Tetragonal MoPd7 from first principles

The starting structure is a calculated one from the Alexandria database (agm005548122).

r2SCAN: meta-GGA DFT (our DFT code), gave the structure
HSE06: hybrid DFT (our DFT code), relaxed for itself
PBEsol: plane-wave DFT (our DFT code), relaxed for itself

Computing times, on virtual CPUs of a shared AMD EPYC server
Method | k-points | One run
r2SCAN (our DFT code) | 9×9×9 | 69 s on 1 CPU
r2SCAN (VASP) | 9×9×9 | not given
PBEsol (our DFT code) | 9×9×9 | 43 s on 1 CPU
OFR2 (VASP) | 9×9×9 | not given
r2SCAN+SOC (our DFT code) | 9×9×9 | 97 s on 2 CPUs
HSE06 (our DFT code) | 7×7×7 | 42 s on 8 CPUs
One run is the wall time to compute the 8-atom cell from scratch, at fixed geometry with those k-points, plus any analysis of its bands, orbitals and charges, which differs between methods.

HSE06 tends to make a metal's bands too wide and its moments too large, so a GGA is often nearer to measurement. The density of states is a broadened average over interpolated bands, and can be 20% or more from the value at the Fermi level itself. The k-mesh alone can make changes of about 3% in the density of states, so its trend here is hardly resolved.

The crystal is tetragonal (I4/mmm). Its primitive cell in JSON:
{"lattice_angstrom": [[0.0, -3.9193, 0.0], [0.0, 0.0, -3.9193], [7.7567, -1.9597, 1.9597]], "species": ["Mo", "Pd", "Pd", "Pd", "Pd", "Pd", "Pd", "Pd"], "fractional": [[0.0, 0.0, 0.0], [0.5, 0.5, 0.0], [0.2515, 0.7485, 0.497], [0.7485, 0.2515, 0.503], [0.6204, 0.8796, 0.7592], [0.3796, 0.1204, 0.2408], [0.1204, 0.3796, 0.7592], [0.8796, 0.6204, 0.2408]]}

Property | r2SCAN | HSE06 | PBEsol
Formation energy (eV/atom) | −0.062 | −0.097 | −0.083
Volume per atom (Å³) | 14.89 | 14.83 | 14.56
Bulk modulus (GPa) | n/a | 194 | 218
Density of states at E_F (states/eV per atom) | 0.85 | 0.64 | 0.93
Shear modulus (GPa) | n/a | 75 | 85

It has no band gap in r2SCAN, and the states at the Fermi level are mainly Pd d and Mo d. It has none in HSE06 either. The tight-binding model GFN1-xTB disagrees on the volume per atom, giving 16.08 Å³.

At 0 K, PBEsol finds no imaginary vibration at the zone centre.